Relaxed structures: ZnO

Shear strain was applied to ZnO between [0001] and [1-100]. The strain is the decrease of the right angle between them, in hundredths of a radian. Only the atoms relaxed in the strained cells.

ZnO (P63mc), +2.25% shear strain between [0001] and [1-100], relaxed in r2SCAN (VASP):
{"group": "Cm", "cell": {"a": 5.61, "b": 3.239, "c": 5.231, "beta": 91.29}, "sites": [["O", "2a", 0.1652, 0.5, 0.3787], ["O", "2a", 0.3323, 0, 0.8787], ["Zn", "2a", 0.1681, 0.5, 0.0003], ["Zn", "2a", 0.3343, 0, 0.5003]]}

ZnO (P63mc), +2.25% shear strain between [0001] and [1-100], relaxed in PBEsol (Quantum ESPRESSO):
{"group": "Cm", "cell": {"a": 5.597, "b": 3.231, "c": 5.216, "beta": 91.29}, "sites": [["O", "2a", 0.1655, 0.5, 0.379], ["O", "2a", 0.332, 0, 0.879], ["Zn", "2a", 0.1678, 0.5, 0], ["Zn", "2a", 0.3347, 0, 0.5]]}

ZnO (P63mc), +2.25% shear strain between [0001] and [1-100], relaxed in rSCAN (GPAW):
{"group": "Cm", "cell": {"a": 5.594, "b": 3.229, "c": 5.208, "beta": 91.29}, "sites": [["O", "2a", 0.1655, 0.5, 0.3791], ["O", "2a", 0.332, 0, 0.8791], ["Zn", "2a", 0.1678, 0.5, 0.9999], ["Zn", "2a", 0.3346, 0, 0.4999]]}

ZnO (P63mc), +2.25% shear strain between [0001] and [1-100], relaxed in PBEsol+D3 (SIESTA):
{"group": "Cm", "cell": {"a": 5.572, "b": 3.217, "c": 5.171, "beta": 91.29}, "sites": [["O", "2a", 0.1647, 0.5, 0.3791], ["O", "2a", 0.3324, 0, 0.8793], ["Zn", "2a", 0.1688, 0.5, 0.9996], ["Zn", "2a", 0.3341, 0, 0.5]]}

ZnO (P63mc), +4.5% shear strain between [0001] and [1-100], relaxed in r2SCAN (VASP):
{"group": "Cm", "cell": {"a": 5.611, "b": 3.239, "c": 5.232, "beta": 92.58}, "sites": [["O", "2a", 0.1645, 0.5, 0.3787], ["O", "2a", 0.3305, 0, 0.8787], ["Zn", "2a", 0.1689, 0.5, 0.0004], ["Zn", "2a", 0.3361, 0, 0.5002]]}

ZnO (P63mc), +4.5% shear strain between [0001] and [1-100], relaxed in PBEsol (Quantum ESPRESSO):
{"group": "Cm", "cell": {"a": 5.598, "b": 3.231, "c": 5.217, "beta": 92.58}, "sites": [["O", "2a", 0.1645, 0.5, 0.3789], ["O", "2a", 0.3305, 0, 0.8789], ["Zn", "2a", 0.1689, 0.5, 0.0001], ["Zn", "2a", 0.3361, 0, 0.5001]]}

ZnO (P63mc), +4.5% shear strain between [0001] and [1-100], relaxed in rSCAN (GPAW):
{"group": "Cm", "cell": {"a": 5.595, "b": 3.229, "c": 5.209, "beta": 92.58}, "sites": [["O", "2a", 0.1645, 0.5, 0.379], ["O", "2a", 0.3306, 0, 0.879], ["Zn", "2a", 0.1689, 0.5, 0.9999], ["Zn", "2a", 0.336, 0, 0.5]]}

ZnO (P63mc), +4.5% shear strain between [0001] and [1-100], relaxed in SCAN+rVV10 (VASP):
{"group": "Cm", "cell": {"a": 5.598, "b": 3.231, "c": 5.196, "beta": 92.58}, "sites": [["O", "2a", 0.162, 0.5, 0.379], ["O", "2a", 0.3333, 0, 0.8793], ["Zn", "2a", 0.1719, 0.5, 0.9997], ["Zn", "2a", 0.3328, 0, 0.5001]]}

ZnO (P63mc), +4.5% shear strain between [0001] and [1-100], relaxed in PBEsol+D3 (SIESTA):
{"group": "Cm", "cell": {"a": 5.573, "b": 3.217, "c": 5.172, "beta": 92.58}, "sites": [["O", "2a", 0.1655, 0.5, 0.3792], ["O", "2a", 0.3288, 0, 0.879], ["Zn", "2a", 0.1677, 0.5, 0.9999], ["Zn", "2a", 0.338, 0, 0.5]]}

ZnO (P63mc), +6.75% shear strain between [0001] and [1-100], relaxed in r2SCAN (VASP):
{"group": "Cm", "cell": {"a": 5.612, "b": 3.239, "c": 5.234, "beta": 93.87}, "sites": [["O", "2a", 0.1649, 0.5, 0.3787], ["O", "2a", 0.3275, 0, 0.8784], ["Zn", "2a", 0.1683, 0.5, 0.0004], ["Zn", "2a", 0.3392, 0, 0.5006]]}

ZnO (P63mc), +6.75% shear strain between [0001] and [1-100], relaxed in PBEsol (Quantum ESPRESSO):
{"group": "Cm", "cell": {"a": 5.6, "b": 3.231, "c": 5.218, "beta": 93.87}, "sites": [["O", "2a", 0.1636, 0.5, 0.3788], ["O", "2a", 0.3288, 0, 0.8787], ["Zn", "2a", 0.1698, 0.5, 0.0002], ["Zn", "2a", 0.3377, 0, 0.5003]]}

ZnO (P63mc), +6.75% shear strain between [0001] and [1-100], relaxed in rSCAN (GPAW):
{"group": "Cm", "cell": {"a": 5.596, "b": 3.229, "c": 5.211, "beta": 93.87}, "sites": [["O", "2a", 0.1636, 0.5, 0.3789], ["O", "2a", 0.329, 0, 0.8789], ["Zn", "2a", 0.1699, 0.5, 0.0001], ["Zn", "2a", 0.3375, 0, 0.5001]]}

ZnO (P63mc), +6.75% shear strain between [0001] and [1-100], relaxed in SCAN+rVV10 (VASP):
{"group": "Cm", "cell": {"a": 5.6, "b": 3.231, "c": 5.197, "beta": 93.87}, "sites": [["O", "2a", 0.1618, 0.5, 0.3789], ["O", "2a", 0.3307, 0, 0.8792], ["Zn", "2a", 0.1718, 0.5, 0.9997], ["Zn", "2a", 0.3356, 0, 0.5002]]}

ZnO (P63mc), +6.75% shear strain between [0001] and [1-100], relaxed in PBEsol+D3 (SIESTA):
{"group": "Cm", "cell": {"a": 5.575, "b": 3.217, "c": 5.173, "beta": 93.87}, "sites": [["O", "2a", 0.1636, 0.5, 0.379], ["O", "2a", 0.3278, 0, 0.8787], ["Zn", "2a", 0.1698, 0.5, 0.0002], ["Zn", "2a", 0.3387, 0, 0.5001]]}
